Relaxed structures: GaP

Films of GaP with (110) faces were cut to different thicknesses. Each has the bulk's composition, and bare surfaces. The in-plane lattice was held at the bulk's, and all atoms relaxed.

The (110) surface of GaP (F-43m), 3.8 Å film, relaxed in PBEsol:
4
Lattice="5.4385 0 0 0 3.8456 0 0 0 14.9217" pbc="T T F"
P 3.872 0 6.295
Ga 2.927 1.923 7.191
Ga 0.207 0 7.731
P 1.152 1.923 8.627

The (110) surface of GaP (F-43m), 3.8 Å film, relaxed in r2SCAN:
4
Lattice="5.4513 0 0 0 3.8547 0 0 0 14.9217" pbc="T T F"
P 3.884 0 6.311
Ga 2.93 1.927 7.179
Ga 0.204 0 7.743
P 1.159 1.927 8.611

The (110) surface of GaP (F-43m), 15.4 Å film, relaxed in PBEsol:
16
Lattice="5.4385 0 0 0 3.8456 0 0 0 26.452" pbc="T T F"
P 4.166 0 6.287
Ga 3.038 1.923 6.926
Ga 5.355 0 8.338
P 1.278 1.923 8.437
P 4.028 0 10.315
Ga 2.659 1.923 10.369
Ga 5.374 0 12.246
P 1.295 1.923 12.28
P 4.014 0 14.172
Ga 2.654 1.923 14.206
Ga 5.379 0 16.083
P 1.308 1.923 16.137
P 3.997 0 18.015
Ga 2.636 1.923 18.114
Ga 0.319 0 19.526
P 1.446 1.923 20.165

The (110) surface of GaP (F-43m), 15.4 Å film, relaxed in r2SCAN:
16
Lattice="5.4513 0 0 0 3.8547 0 0 0 26.452" pbc="T T F"
P 4.165 0 6.284
Ga 3.037 1.927 6.896
Ga 5.374 0 8.327
P 1.286 1.927 8.422
P 4.039 0 10.311
Ga 2.668 1.927 10.361
Ga 5.388 0 12.246
P 1.3 1.927 12.276
P 4.026 0 14.176
Ga 2.663 1.927 14.206
Ga 5.393 0 16.091
P 1.313 1.927 16.141
P 4.011 0 18.03
Ga 2.649 1.927 18.125
Ga 0.311 0 19.556
P 1.439 1.927 20.168

The (110) surface of GaP (F-43m), 21.1 Å film, relaxed in PBEsol:
22
Lattice="5.4385 0 0 0 3.8456 0 0 0 32.2172" pbc="T T F"
P 4.184 0 6.288
Ga 3.055 1.923 6.923
Ga 5.372 0 8.339
P 1.294 1.923 8.434
P 4.045 0 10.317
Ga 2.676 1.923 10.364
Ga 5.388 0 12.251
P 1.31 1.923 12.274
P 4.035 0 14.183
Ga 2.676 1.923 14.19
Ga 5.393 0 16.109
P 1.314 1.923 16.109
P 4.035 0 18.034
Ga 2.676 1.923 18.027
P 1.31 1.923 19.944
Ga 5.388 0 19.966
P 4.045 0 21.9
Ga 2.676 1.923 21.853
P 1.294 1.923 23.783
Ga 5.372 0 23.879
Ga 3.055 1.923 25.294
P 4.184 0 25.93

The (110) surface of GaP (F-43m), 21.1 Å film, relaxed in r2SCAN:
22
Lattice="5.4513 0 0 0 3.8547 0 0 0 32.2172" pbc="T T F"
P 4.182 0 6.277
Ga 3.053 1.927 6.887
Ga 5.39 0 8.321
P 1.302 1.927 8.412
P 4.056 0 10.305
Ga 2.684 1.927 10.35
Ga 5.403 0 12.243
P 1.315 1.927 12.263
P 4.046 0 14.179
Ga 2.684 1.927 14.185
Ga 5.407 0 16.109
P 1.319 1.927 16.109
P 4.046 0 18.039
Ga 2.684 1.927 18.032
Ga 5.403 0 19.974
P 1.315 1.927 19.954
P 4.056 0 21.912
Ga 2.684 1.927 21.868
P 1.302 1.927 23.805
Ga 5.39 0 23.897
Ga 3.053 1.927 25.33
P 4.182 0 25.941
